Zr5Ti3O4 (Cm)

This crystal was modelled from Ti2O (P-3m1) by replacing 62.5% of the Ti by Zr in an ordered pattern.

How was it computed?
VASP relaxed the cell in r2SCAN, with PBE PAW potentials (O, Ti_sv, Zr_sv), a 520 eV cutoff, Gaussian smearing of 0.1 eV. That geometry also served for TM (VASP). A copy was also relaxed with PBEsol (VASP) and the machine-learned potential SevenNet-l3i5.

Computing times, on virtual CPUs of a shared Intel Xeon server
Method | k-points | One run
r2SCAN (VASP) | 7×6×6 | not given
r2SCAN (GPAW) | 7×6×6 | 23 min on 8 CPUs
PBEsol (VASP) | 7×6×6 | not given
TM (VASP) | 7×6×6 | not given
SevenNet-l3i5 | n/a | under 1 s on 1 CPU
PBEsol+DMFT (w2dynamics) | 6×6×6 | not given
One run is the wall time to compute the 12-atom cell from scratch, at fixed geometry with those k-points, plus any analysis of its bands, orbitals and charges, which differs between methods. DMFT's k-points and times are for primitive cells, which can have fewer atoms, and one run covers its bands and all the iterations of its loop.

TM is Tao and Mo's meta-GGA, which comes from an expansion of the density matrix. The density of states is a broadened average over interpolated bands, and can be 20% or more from the value at the Fermi level itself.

What does the calculation predict?
Property | r2SCAN | PBEsol | SevenNet-l3i5 | TM
Formation energy (eV/atom) | −1.915 | −1.838 | −1.777 | n/a
Volume per atom (Å³) | 14.68 | 14.35 | 14.40 | n/a
Bulk modulus (GPa) | n/a | n/a | 192 | n/a
Density of states within 0.4 eV of E_F (states/eV per atom) | 0.37 | 0.47 | n/a | 0.43

It has no band gap in r2SCAN, and the states at the Fermi level are mainly Ti d and Zr d. Dynamical mean-field theory (PBEsol+DMFT in w2dynamics; U = 4.6 eV and J = 0.57 eV on Ti d; a static U of 8 eV on O p) describes the paramagnet at 600 K. Such results depend on U and J, and some true Mott insulators stay metals. The paramagnet is a Fermi liquid. It has a mass enhancement of 1.1 and no large unscreened d moment.

What is known of its stability?
At 0 K, SevenNet-l3i5 finds no imaginary vibration in a supercell of 24 atoms. Its r2SCAN energy of mixing from Ti2O and Zr2O in the P-3m1 structure is +58 meV/atom.

Where are the atoms?
The crystal is monoclinic (Cm). Its primitive cell in POSCAR format:
Zr5Ti3O4
1.0
-0.0216 0.0125 -5.0855
3.1423 -5.4764 0.0271
-3.1716 -5.4933 0
O Zr Ti
4 5 3
Direct
0.0002 0.0001 0.9999
0.9946 0.0163 0.4919
0.9953 0.4927 0.0175
0.9953 0.4927 0.4898
0.7356 0.8258 0.839
0.7356 0.8258 0.3352
0.2719 0.174 0.6645
0.2719 0.174 0.1614
0.2523 0.6648 0.6676
0.7514 0.3327 0.8336
0.7382 0.3352 0.3324
0.2577 0.6659 0.1671